Relaxed structures: CaLaCuSSe2

One point defect at a time was put into CaLaCuSSe2: S vacancy; Cu vacancy; La vacancy. The perfect cell has 36 atoms. Its lattice was held, and the atoms relaxed.

CaLaCuSSe2 (Cmcm), relaxed in r2SCAN:
{"group": "Cmcm", "cell": {"a": 4.055, "b": 12.943, "c": 10.975}, "sites": [["Ca", "4c", 0, 0.2574, 0.25], ["Cu", "4c", 0, 0.4775, 0.75], ["La", "4a", 0, 0, 0], ["S", "4c", 0, 0.0793, 0.75], ["Se", "8f", 0, 0.3496, 0.585]]}

A neutral S vacancy in CaLaCuSSe2 (Cmcm), 36-atom cell, relaxed in r2SCAN:
{"group": "Amm2", "cell": {"a": 10.975, "b": 12.166, "c": 12.943}, "sites": [["Ca", "2a", 0, 0, 0.5909], ["Ca", "2b", 0.5, 0, 0.0791], ["Ca", "4d", 0, 0.166, 0.0907], ["Ca", "4e", 0.5, 0.1727, 0.5757], ["Cu", "2a", 0, 0, 0.8552], ["Cu", "2b", 0.5, 0, 0.8084], ["Cu", "4d", 0, 0.1663, 0.3557], ["Cu", "4e", 0.5, 0.161, 0.3159], ["La", "4c", 0.2507, 0, 0.3354], ["La", "8f", 0.251, 0.1665, 0.8323], ["S", "2a", 0, 0, 0.2546], ["S", "4d", 0, 0.1668, 0.7536], ["S", "4e", 0.5, 0.1658, 0.9117], ["Se", "4c", 0.1652, 0, 0.9829], ["Se", "4c", 0.3367, 0, 0.6785], ["Se", "8f", 0.1652, 0.1673, 0.4835], ["Se", "8f", 0.3354, 0.1653, 0.1843]]}

A neutral S vacancy in CaLaCuSSe2 (Cmcm), 36-atom cell, relaxed in PBEsol:
{"group": "Amm2", "cell": {"a": 10.797, "b": 12.007, "c": 12.731}, "sites": [["Ca", "2a", 0, 0, 0.5928], ["Ca", "2b", 0.5, 0, 0.0768], ["Ca", "4d", 0, 0.1657, 0.0931], ["Ca", "4e", 0.5, 0.1723, 0.5732], ["Cu", "2a", 0, 0, 0.8561], ["Cu", "2b", 0.5, 0, 0.8072], ["Cu", "4d", 0, 0.1664, 0.3566], ["Cu", "4e", 0.5, 0.1692, 0.3122], ["La", "4c", 0.2516, 0, 0.337], ["La", "8f", 0.2509, 0.1663, 0.8323], ["S", "2a", 0, 0, 0.2571], ["S", "4d", 0, 0.1668, 0.7552], ["S", "4e", 0.5, 0.1647, 0.9104], ["Se", "4c", 0.1661, 0, 0.9858], ["Se", "4c", 0.3359, 0, 0.6754], ["Se", "8f", 0.166, 0.1677, 0.4865], ["Se", "8f", 0.3341, 0.1648, 0.1815]]}

A neutral Cu vacancy in CaLaCuSSe2 (Cmcm), 36-atom cell, relaxed in r2SCAN:
{"group": "Amm2", "cell": {"a": 10.975, "b": 12.166, "c": 12.943}, "sites": [["Ca", "2a", 0, 0, 0.5934], ["Ca", "2b", 0.5, 0, 0.0705], ["Ca", "4d", 0, 0.167, 0.0903], ["Ca", "4e", 0.5, 0.1621, 0.5797], ["Cu", "2a", 0, 0, 0.8543], ["Cu", "4d", 0, 0.1685, 0.353], ["Cu", "4e", 0.5, 0.1644, 0.3114], ["La", "4c", 0.2506, 0, 0.3353], ["La", "8f", 0.2564, 0.1657, 0.8324], ["S", "2a", 0, 0, 0.255], ["S", "2b", 0.5, 0, 0.4118], ["S", "4d", 0, 0.1664, 0.7555], ["S", "4e", 0.5, 0.1806, 0.9195], ["Se", "4c", 0.1654, 0, 0.983], ["Se", "4c", 0.3272, 0, 0.6792], ["Se", "8f", 0.1631, 0.1682, 0.4825], ["Se", "8f", 0.3348, 0.165, 0.183]]}

A neutral Cu vacancy in CaLaCuSSe2 (Cmcm), 36-atom cell, relaxed in PBEsol:
{"group": "Amm2", "cell": {"a": 10.797, "b": 12.007, "c": 12.731}, "sites": [["Ca", "2a", 0, 0, 0.5952], ["Ca", "2b", 0.5, 0, 0.0684], ["Ca", "4d", 0, 0.1668, 0.0924], ["Ca", "4e", 0.5, 0.1625, 0.5776], ["Cu", "2a", 0, 0, 0.8554], ["Cu", "4d", 0, 0.1681, 0.3543], ["Cu", "4e", 0.5, 0.1643, 0.31], ["La", "4c", 0.2507, 0, 0.3352], ["La", "8f", 0.2554, 0.1662, 0.8323], ["S", "2a", 0, 0, 0.2564], ["S", "2b", 0.5, 0, 0.4106], ["S", "4d", 0, 0.1665, 0.7567], ["S", "4e", 0.5, 0.1797, 0.9174], ["Se", "4c", 0.1664, 0, 0.9856], ["Se", "4c", 0.3266, 0, 0.6772], ["Se", "8f", 0.1642, 0.168, 0.4856], ["Se", "8f", 0.3337, 0.1648, 0.1799]]}

A neutral La vacancy in CaLaCuSSe2 (Cmcm), 36-atom cell, relaxed in r2SCAN:
{"group": "C2/m", "cell": {"a": 12.943, "b": 12.166, "c": 10.975, "beta": 90.0}, "sites": [["Ca", "4i", 0.2432, 0.5, 0.7627], ["Ca", "8j", 0.2398, 0.1649, 0.7636], ["Cu", "4i", 0.0212, 0.5, 0.2467], ["Cu", "8j", 0.0243, 0.1555, 0.2448], ["La", "2c", 0, 0, 0.5], ["La", "4g", 0, 0.3225, 0], ["La", "4h", 0, 0.3335, 0.5], ["S", "4i", 0.0759, 0, 0.7494], ["S", "8j", 0.0755, 0.3314, 0.7497], ["Se", "4i", 0.1472, 0.5, 0.0791], ["Se", "4i", 0.1503, 0.5, 0.4107], ["Se", "8j", 0.1517, 0.167, 0.4106], ["Se", "8j", 0.1549, 0.1665, 0.086]]}

A neutral La vacancy in CaLaCuSSe2 (Cmcm), 36-atom cell, relaxed in PBEsol:
{"group": "C2/m", "cell": {"a": 12.731, "b": 12.007, "c": 10.797, "beta": 90.0}, "sites": [["Ca", "4i", 0.2412, 0.5, 0.7591], ["Ca", "8j", 0.2372, 0.1648, 0.7624], ["Cu", "4i", 0.0221, 0.5, 0.2468], ["Cu", "8j", 0.0251, 0.1592, 0.2462], ["La", "2c", 0, 0, 0.5], ["La", "4g", 0, 0.3226, 0], ["La", "4h", 0, 0.3335, 0.5], ["S", "4i", 0.0726, 0, 0.7521], ["S", "8j", 0.0739, 0.3312, 0.7496], ["Se", "4i", 0.1498, 0.5, 0.0779], ["Se", "4i", 0.1534, 0.5, 0.4116], ["Se", "8j", 0.1549, 0.1673, 0.4131], ["Se", "8j", 0.1577, 0.1656, 0.0843]]}
